Relaxed structures: Ag6SiSO8

In Ag6SiSO8, one Ag atom in 12 (5-fold site) was replaced by Zr or Nb. All runs used one cell of 32 atoms, in which the atoms and the lattice relaxed.

Zr substituting for Ag (5-fold site) in Ag6SiSO8 (I41/amd), 1 in 12, relaxed in r2SCAN:
32
Lattice="0 -6.7947 -0.1624 -6.9893 0 0 3.4946 -3.593 -9.5252" pbc="T T T"
S -3.545 -3.785 -9.349
Ag 0.007 -3.688 -9.052
O -1.434 -7.322 -8.942
O 1.275 -7.491 -8.832
O -3.55 -5.095 -8.671
O -3.68 -9.538 -8.381
Ag -1.293 -8.64 -7.286
Zr 1.764 -8.64 -7.286
Ag -1.387 -5.243 -7.205
Ag 1.334 -5.243 -7.205
O -3.68 -7.743 -6.19
O -3.55 -5.39 -5.738
O 1.275 -2.995 -5.577
O -1.434 -3.164 -5.468
Ag 0.007 -6.798 -5.357
S -3.545 -6.701 -5.06
Si -0.058 -3.225 -4.606
O -2.289 -6.954 -4.356
Ag -3.407 -3.378 -4.282
O -4.692 -6.862 -4.16
O 0.06 -4.694 -3.883
O 0.021 -1.954 -3.563
Ag -5.234 -4.882 -2.568
Ag -1.641 -4.921 -2.52
Ag -5.135 -1.971 -2.365
Ag -1.74 -2.01 -2.317
O -3.474 -4.939 -1.322
O -3.435 -2.199 -1.001
O -1.198 -6.826 -0.887
O -5.783 -6.733 -0.691
Ag 0.088 -3.515 -0.603
Si -3.552 -3.668 -0.279

Zr substituting for Ag (5-fold site) in Ag6SiSO8 (I41/amd), 1 in 12, relaxed in PBEsol:
32
Lattice="0 -6.8124 -0.162 -6.8753 0 0 3.4377 -3.6036 -9.4501" pbc="T T T"
S -3.488 -3.8 -9.307
Ag 0.005 -3.667 -8.96
O -1.437 -7.314 -8.827
O 1.293 -7.461 -8.747
O -3.489 -5.107 -8.601
O -3.617 -9.552 -8.344
Ag -1.251 -8.664 -7.229
Zr 1.751 -8.664 -7.229
Ag -1.36 -5.257 -7.148
Ag 1.328 -5.257 -7.148
O -3.617 -7.775 -6.115
O -3.489 -5.408 -5.696
O -1.437 -3.201 -5.469
O 1.293 -3.054 -5.549
Ag 0.005 -6.848 -5.337
S -3.488 -6.715 -4.989
Si -0.057 -3.268 -4.59
O -2.23 -6.959 -4.27
Ag -3.358 -3.418 -4.231
O -4.647 -6.865 -4.088
O 0.045 -4.746 -3.858
O 0.02 -1.965 -3.565
Ag -5.161 -4.871 -2.525
Ag -1.613 -4.896 -2.475
Ag -5.05 -2.015 -2.372
Ag -1.723 -2.04 -2.321
O -3.418 -4.946 -1.281
O -3.393 -2.165 -0.989
O -1.21 -6.858 -0.921
O -5.667 -6.764 -0.738
Ag 0.079 -3.493 -0.615
Si -3.495 -3.644 -0.256

Zr substituting for Ag (5-fold site) in Ag6SiSO8 (I41/amd), 1 in 12, relaxed in r2SCAN+D3(BJ):
32
Lattice="0 -6.6494 -0.1331 -6.9672 0 0 3.4836 -3.4756 -9.5043" pbc="T T T"
S -3.514 -3.646 -9.313
Ag 0.035 -3.566 -9.015
O -1.441 -7.118 -8.928
O 1.27 -7.296 -8.83
O -3.542 -4.955 -8.632
O -3.622 -9.245 -8.334
Ag -1.308 -8.425 -7.245
Zr 1.709 -8.425 -7.245
Ag -1.38 -5.1 -7.178
Ag 1.347 -5.1 -7.178
O -3.622 -7.605 -6.155
O -3.542 -5.246 -5.724
O 1.27 -2.905 -5.526
O -1.441 -3.083 -5.428
Ag 0.035 -6.635 -5.341
S -3.514 -6.554 -5.043
Si -0.065 -3.142 -4.573
O -2.256 -6.771 -4.329
Ag -3.427 -3.256 -4.271
O -4.657 -6.725 -4.137
O 0.052 -4.612 -3.853
O 0.007 -1.886 -3.515
Ag -5.231 -4.789 -2.555
Ag -1.662 -4.832 -2.531
Ag -5.146 -1.892 -2.321
Ag -1.747 -1.935 -2.297
O -3.477 -4.838 -1.337
O -3.431 -2.113 -0.999
O -1.173 -6.649 -0.848
O -5.739 -6.603 -0.656
Ag 0.056 -3.469 -0.58
Si -3.549 -3.582 -0.279

Nb substituting for Ag (5-fold site) in Ag6SiSO8 (I41/amd), 1 in 12, spin-polarized, relaxed in r2SCAN:
32
Lattice="0 -6.6911 -0.0951 -7.0095 0 0 3.5048 -3.4675 -9.4566" pbc="T T T"
S -3.559 -3.59 -9.251
O -1.443 -7.115 -8.854
Ag 0.045 -3.545 -8.942
O 1.255 -7.369 -8.713
O -3.6 -4.906 -8.578
O -3.675 -9.222 -8.236
Ag -1.336 -8.455 -7.176
Nb 1.659 -8.455 -7.176
Ag -1.4 -5.11 -7.128
Ag 1.348 -5.11 -7.128
O -3.675 -7.688 -6.115
O -3.6 -5.313 -5.678
O 1.255 -2.85 -5.543
O -1.443 -3.105 -5.402
Ag 0.045 -6.674 -5.314
S -3.559 -6.629 -5.005
Si -0.067 -3.141 -4.551
O -2.284 -6.841 -4.312
Ag -3.415 -3.298 -4.245
O -4.686 -6.797 -4.074
O 0.099 -4.617 -3.856
O 0.023 -1.901 -3.482
Ag -1.63 -4.859 -2.504
Ag -5.238 -4.801 -2.538
Ag -1.733 -1.951 -2.261
Ag -5.134 -1.893 -2.296
O -3.482 -4.851 -1.317
O -3.405 -2.135 -0.944
O -1.181 -6.646 -0.821
O -5.789 -6.602 -0.583
Ag 0.09 -3.454 -0.555
Si -3.571 -3.611 -0.249

Nb substituting for Ag (5-fold site) in Ag6SiSO8 (I41/amd), 1 in 12, spin-polarized, relaxed in PBEsol:
32
Lattice="0 -6.6303 -0.0776 -6.9447 0 0 3.4723 -3.412 -9.4057" pbc="T T T"
S -3.518 -3.53 -9.199
Ag 0.074 -3.476 -8.872
O -1.459 -7.033 -8.756
O 1.241 -7.267 -8.647
O -3.556 -4.85 -8.512
O -3.645 -9.091 -8.161
Ag -1.326 -8.36 -7.122
Nb 1.624 -8.36 -7.122
Ag -1.355 -5.045 -7.083
Ag 1.365 -5.045 -7.083
O -3.645 -7.63 -6.084
O -3.556 -5.24 -5.655
O 1.241 -2.823 -5.52
O -1.459 -3.057 -5.411
Ag 0.074 -6.614 -5.295
S -3.518 -6.56 -4.967
Si -0.086 -3.111 -4.528
O -2.235 -6.778 -4.279
Ag -3.366 -3.292 -4.17
O -4.646 -6.718 -4.023
O 0.069 -4.604 -3.841
O 0.011 -1.851 -3.467
Ag -5.209 -4.744 -2.514
Ag -1.606 -4.78 -2.445
Ag -5.079 -1.899 -2.316
Ag -1.737 -1.935 -2.247
O -3.461 -4.827 -1.294
O -3.404 -2.074 -0.92
O -1.174 -6.591 -0.816
O -5.707 -6.531 -0.559
Ag 0.106 -3.387 -0.591
Si -3.558 -3.568 -0.233

Nb substituting for Ag (5-fold site) in Ag6SiSO8 (I41/amd), 1 in 12, spin-polarized, relaxed in r2SCAN+D3(BJ) (doubtful):
32
Lattice="0 -6.6487 -0.088 -6.9459 0 0 3.4729 -3.436 -9.4237" pbc="T T T"
S -3.533 -3.585 -9.243
Ag 0.029 -3.501 -8.917
O -1.439 -7.017 -8.811
O 1.28 -7.278 -8.674
O -3.576 -4.897 -8.565
O -3.629 -9.179 -8.221
Ag -1.299 -8.395 -7.145
Nb 1.668 -8.395 -7.145
Ag -1.404 -5.07 -7.101
Ag 1.332 -5.07 -7.101
O -3.629 -7.61 -6.069
O -3.576 -5.244 -5.637
O 1.28 -2.862 -5.528
O -1.439 -3.124 -5.391
Ag 0.029 -6.64 -5.285
S -3.533 -6.555 -4.959
Si -0.056 -3.144 -4.552
O -2.268 -6.756 -4.246
Ag -3.401 -3.253 -4.22
O -4.669 -6.733 -4.044
O 0.11 -4.614 -3.849
O 0.027 -1.893 -3.499
Ag -5.188 -4.77 -2.508
Ag -1.619 -4.826 -2.496
Ag -5.092 -1.878 -2.282
Ag -1.715 -1.934 -2.27
O -3.446 -4.812 -1.279
O -3.363 -2.091 -0.929
O -1.196 -6.621 -0.822
O -5.741 -6.597 -0.62
Ag 0.072 -3.451 -0.558
Si -3.529 -3.56 -0.225
